Computed properties of HfZr2NbN4 (Pmmm)

The starting structure is that of HfN (Fm-3m), with 1/2 of the Hf replaced by Zr and 1/4 of the Hf replaced by Nb in one ordered arrangement.

How was it computed?
VASP relaxed the cell in r2SCAN, with PBE PAW potentials (N, Zr_sv, Nb_sv, Hf_pv), a 520 eV cutoff, Gaussian smearing of 0.1 eV. That geometry also served for the hybrid HSE06 (VASP). A copy was also relaxed with PBEsol (VASP).

Computing times, on virtual CPUs of a shared Intel Xeon server
Method | k-points | One run
r2SCAN (VASP) | 13×9×7 | not given
r2SCAN (GPAW) | 13×9×7 | 7 min on 8 CPUs
PBEsol (VASP) | 13×9×7 | not given
rSCAN (VASP) | 13×9×7 | not given
HSE06 (VASP) | 10×8×6 | not given
PBEsol+DMFT (w2dynamics) | 12×8×6 | not given
One run is the wall time to compute the 8-atom cell from scratch, at fixed geometry with those k-points, plus any analysis of its bands, orbitals and charges, which differs between methods. HSE06 (VASP) takes its exact exchange from every second k-point along each axis. DMFT's k-points and times are for primitive cells, which can have fewer atoms, and one run covers its bands and all the iterations of its loop.

HSE06 tends to make a metal's bands too wide and its moments too large, so a GGA is often nearer to measurement. The density of states is a broadened average over interpolated bands, and can be 20% or more from the value at the Fermi level itself.

What does the calculation predict?
Formation energy (eV/atom): r2SCAN gives −1.791, PBEsol gives −1.786
Volume per atom (Å³): r2SCAN gives 11.61, PBEsol gives 11.36
Bulk modulus (GPa): PBEsol gives 287
Density of states at E_F (states/eV per atom): r2SCAN gives 0.33, HSE06 gives 0.26, PBEsol gives 0.33
Shear modulus (GPa): PBEsol gives 165
Debye temperature from elasticity (K): PBEsol gives 619

It has no band gap in r2SCAN, and the states at the Fermi level are mainly Nb d and Zr d. It has none in HSE06 either. GAM in the program VASP disagrees on the formation energy, giving −0.863 eV/atom. The machine-learned potential SevenNet-l3i5 disagrees on the shear modulus, giving 110 GPa. Dynamical mean-field theory (PBEsol+DMFT in w2dynamics; U = 3.1 eV and J = 0.48 eV on Nb d; a static U of 6 eV on N p) describes the paramagnet at 600 K. Such results depend on U and J, and some true Mott insulators stay metals. The paramagnet is a Fermi liquid. It has a mass enhancement of 1.1 and no large unscreened d moment.

What is known of its stability?
At 0 K, PBEsol finds it unstable, with imaginary vibration in a supercell of 16 atoms (down to 110i cm⁻¹).

Where are the atoms?
The crystal is orthorhombic (Pmmm). Its primitive cell in POSCAR format:
HfZr2NbN4
1.0
3.2042 0 0
0 4.5154 0
0 0 6.4187
N Zr Nb Hf
4 2 1 1
Direct
0 0.5 0.5
0.5 0 0.7604
0 0.5 0
0.5 0 0.2396
0.5 0.5 0.2581
0.5 0.5 0.7419
0 0 0.5
0 0 0